Relaxed structures: Fe2Co3PtNi2

In Fe2Co3PtNi2, every Fe atom was replaced by Mn or W. Each began in the structure of Fe2Co3PtNi2, and the atoms and the lattice relaxed within its symmetry.

Fe2Co3PtNi2 (Pmm2), spin-polarized, relaxed in PBEsol:
{"group": "Pmm2", "cell": {"a": 3.542, "b": 5.04, "c": 5.054}, "sites": [["Co", "1a", 0, 0, 0.4988], ["Co", "2h", 0.5, 0.2425, 0.2572], ["Fe", "1a", 0, 0, 0.0058], ["Fe", "1b", 0, 0.5, 0.4976], ["Ni", "2h", 0.5, 0.2411, 0.7424], ["Pt", "1b", 0, 0.5, 0.9987]]}

Fe2Co3PtNi2 (Pmm2), spin-polarized, relaxed in r2SCAN+rVV10:
{"group": "Pmm2", "cell": {"a": 3.486, "b": 5.133, "c": 5.166}, "sites": [["Co", "1a", 0, 0, 0.5023], ["Co", "2h", 0.5, 0.2435, 0.2564], ["Fe", "1a", 0, 0, 0.0089], ["Fe", "1b", 0, 0.5, 0.4969], ["Ni", "2h", 0.5, 0.24, 0.742], ["Pt", "1b", 0, 0.5, 0.9949]]}

Fe2Co3PtNi2 (Pmm2), spin-polarized, relaxed in HSE06 (doubtful: it relaxed to a cell whose proportions differ from the given one's by over 8%):
{"group": "Pmm2", "cell": {"a": 3.775, "b": 5.107, "c": 5.147}, "sites": [["Co", "1a", 0, 0, 0.5059], ["Co", "2h", 0.5, 0.2438, 0.2504], ["Fe", "1a", 0, 0, 0.9999], ["Fe", "1b", 0, 0.5, 0.5069], ["Ni", "2h", 0.5, 0.2516, 0.7424], ["Pt", "1b", 0, 0.5, 0.0015]]}

Mn2Co3PtNi2 (Pmm2), spin-polarized, relaxed in PBEsol:
{"group": "Pmm2", "cell": {"a": 3.512, "b": 5.029, "c": 5.035}, "sites": [["Co", "1a", 0, 0, 0.4959], ["Co", "2h", 0.5, 0.2426, 0.2569], ["Mn", "1a", 0, 0, 0.0094], ["Mn", "1b", 0, 0.5, 0.496], ["Ni", "2h", 0.5, 0.2421, 0.7425], ["Pt", "1b", 0, 0.5, 0.9999]]}

Mn2Co3PtNi2 (Pmm2), spin-polarized, relaxed in r2SCAN+rVV10:
{"group": "Pmm2", "cell": {"a": 3.419, "b": 5.285, "c": 5.315}, "sites": [["Co", "1a", 0, 0, 0.499], ["Co", "2h", 0.5, 0.2411, 0.2587], ["Mn", "1a", 0, 0, 0.9945], ["Mn", "1b", 0, 0.5, 0.5063], ["Ni", "2h", 0.5, 0.2408, 0.7414], ["Pt", "1b", 0, 0.5, 0.0001]]}

Mn2Co3PtNi2 (Pmm2), spin-polarized, relaxed in HSE06 (doubtful: it relaxed to a cell whose proportions differ from the given one's by over 8%):
{"group": "Pmm2", "cell": {"a": 3.908, "b": 5.187, "c": 5.231}, "sites": [["Co", "1a", 0, 0, 0.4851], ["Co", "2h", 0.5, 0.2434, 0.2493], ["Mn", "1a", 0, 0, 0.9786], ["Mn", "1b", 0, 0.5, 0.5241], ["Ni", "2h", 0.5, 0.2458, 0.7453], ["Pt", "1b", 0, 0.5, 0.0228]]}

W2Co3PtNi2 (Pmm2), relaxed in PBEsol:
{"group": "Pmm2", "cell": {"a": 3.505, "b": 5.244, "c": 5.229}, "sites": [["Co", "1a", 0, 0, 0.4998], ["Co", "2h", 0.5, 0.2359, 0.2651], ["Ni", "2h", 0.5, 0.2353, 0.7376], ["Pt", "1b", 0, 0.5, 0.9929], ["W", "1a", 0, 0, 0.0115], ["W", "1b", 0, 0.5, 0.4903]]}

W2Co3PtNi2 (Pmm2), relaxed in r2SCAN+rVV10:
{"group": "Pmm2", "cell": {"a": 3.49, "b": 5.257, "c": 5.237}, "sites": [["Co", "1a", 0, 0, 0.5005], ["Co", "2h", 0.5, 0.235, 0.2658], ["Ni", "2h", 0.5, 0.2348, 0.7371], ["Pt", "1b", 0, 0.5, 0.993], ["W", "1a", 0, 0, 0.0106], ["W", "1b", 0, 0.5, 0.4902]]}

W2Co3PtNi2 (Pmm2), relaxed in HSE06:
{"group": "Pmm2", "cell": {"a": 3.459, "b": 5.275, "c": 5.25}, "sites": [["Co", "1a", 0, 0, 0.4998], ["Co", "2h", 0.5, 0.2322, 0.2674], ["Ni", "2h", 0.5, 0.2338, 0.7356], ["Pt", "1b", 0, 0.5, 0.9939], ["W", "1a", 0, 0, 0.0128], ["W", "1b", 0, 0.5, 0.4875]]}

W2Co3PtNi2 (Pmm2), relaxed in HSE12s:
{"group": "Pmm2", "cell": {"a": 3.429, "b": 5.233, "c": 5.321}, "sites": [["Co", "1a", 0, 0, 0.5011], ["Co", "2h", 0.5, 0.2343, 0.2672], ["Ni", "2h", 0.5, 0.2345, 0.734], ["Pt", "1b", 0, 0.5, 0.9962], ["W", "1a", 0, 0, 0.0119], ["W", "1b", 0, 0.5, 0.4886]]}

W2Co3PtNi2 (Pmm2), held on the lattice of Fe2Co3PtNi2, relaxed in r2SCAN:
{"group": "Pmm2", "cell": {"a": 3.497, "b": 5.151, "c": 5.186}, "sites": [["Co", "1a", 0, 0, 0.5007], ["Co", "2h", 0.5, 0.237, 0.2654], ["Ni", "2h", 0.5, 0.2361, 0.7374], ["Pt", "1b", 0, 0.5, 0.9925], ["W", "1a", 0, 0, 0.0107], ["W", "1b", 0, 0.5, 0.4905]]}

W2Co3PtNi2 (Pmm2), held on the lattice of Fe2Co3PtNi2, relaxed in PBEsol:
{"group": "Pmm2", "cell": {"a": 3.542, "b": 5.04, "c": 5.054}, "sites": [["Co", "1a", 0, 0, 0.5016], ["Co", "2h", 0.5, 0.2403, 0.2619], ["Ni", "2h", 0.5, 0.2382, 0.7401], ["Pt", "1b", 0, 0.5, 0.9924], ["W", "1a", 0, 0, 0.0108], ["W", "1b", 0, 0.5, 0.4913]]}

W2Co3PtNi2 (Pmm2), held on the lattice of Fe2Co3PtNi2, relaxed in r2SCAN+rVV10:
{"group": "Pmm2", "cell": {"a": 3.486, "b": 5.132, "c": 5.165}, "sites": [["Co", "1a", 0, 0, 0.501], ["Co", "2h", 0.5, 0.2371, 0.2651], ["Ni", "2h", 0.5, 0.2363, 0.7375], ["Pt", "1b", 0, 0.5, 0.9928], ["W", "1a", 0, 0, 0.0102], ["W", "1b", 0, 0.5, 0.4908]]}

W2Co3PtNi2 (Pmm2), held on the lattice of Fe2Co3PtNi2, relaxed in HSE06:
{"group": "Pmm2", "cell": {"a": 3.695, "b": 5.096, "c": 5.248}, "sites": [["Co", "1a", 0, 0, 0.4936], ["Co", "2h", 0.5, 0.2437, 0.264], ["Ni", "2h", 0.5, 0.2401, 0.7394], ["Pt", "1b", 0, 0.5, 0.9872], ["W", "1a", 0, 0, 0.0265], ["W", "1b", 0, 0.5, 0.4859]]}

W2Co3PtNi2 (Pmm2), held on the lattice of Fe2Co3PtNi2, relaxed in HSE12s:
{"group": "Pmm2", "cell": {"a": 3.719, "b": 5.299, "c": 5.432}, "sites": [["Co", "1a", 0, 0, 0.5017], ["Co", "2h", 0.5, 0.2397, 0.2622], ["Ni", "2h", 0.5, 0.2377, 0.7353], ["Pt", "1b", 0, 0.5, 0.9962], ["W", "1a", 0, 0, 0.0169], ["W", "1b", 0, 0.5, 0.4902]]}
